Relaxed structures: Th2N2Te

In Th2N2Te, every Te atom was replaced by S or Se. Each began in the structure of Th2N2Te, and the atoms and the lattice relaxed within its symmetry.

Th2N2Te (I4/mmm), relaxed in r2SCAN (our DFT code):
{"group": "I4/mmm", "cell": {"a": 4.103, "c": 13.176}, "sites": [["N", "4d", 0, 0.5, 0.25], ["Te", "2a", 0, 0, 0], ["Th", "4e", 0, 0, 0.3364]]}

Th2N2Te (I4/mmm), relaxed in PBEsol (our DFT code):
{"group": "I4/mmm", "cell": {"a": 4.06, "c": 12.912}, "sites": [["N", "4d", 0, 0.5, 0.25], ["Te", "2a", 0, 0, 0], ["Th", "4e", 0, 0, 0.3382]]}

Th2N2Te (I4/mmm), relaxed in LDA (VASP):
{"group": "I4/mmm", "cell": {"a": 4.043, "c": 12.823}, "sites": [["N", "4d", 0, 0.5, 0.25], ["Te", "2a", 0, 0, 0], ["Th", "4e", 0, 0, 0.3388]]}

Th2N2S (I4/mmm), unstable to distortion according to a learned potential, relaxed in PBEsol (our DFT code):
{"group": "I4/mmm", "cell": {"a": 3.93, "c": 12.3}, "sites": [["N", "4d", 0, 0.5, 0.25], ["S", "2a", 0, 0, 0], ["Th", "4e", 0, 0, 0.3469]]}

Th2N2Se (I4/mmm), relaxed in LDA (VASP):
{"group": "I4/mmm", "cell": {"a": 3.96, "c": 12.429}, "sites": [["N", "4d", 0, 0.5, 0.25], ["Se", "2a", 0, 0, 0], ["Th", "4e", 0, 0, 0.3445]]}

Th2N2Se (I4/mmm), held on the lattice of Th2N2Te, relaxed in r2SCAN (our DFT code):
{"group": "I4/mmm", "cell": {"a": 4.103, "c": 13.176}, "sites": [["N", "4d", 0, 0.5, 0.25], ["Se", "2a", 0, 0, 0], ["Th", "4e", 0, 0, 0.3379]]}

Th2N2Se (I4/mmm), held on the lattice of Th2N2Te, relaxed in PBEsol (our DFT code):
{"group": "I4/mmm", "cell": {"a": 4.06, "c": 12.912}, "sites": [["N", "4d", 0, 0.5, 0.25], ["Se", "2a", 0, 0, 0], ["Th", "4e", 0, 0, 0.3396]]}
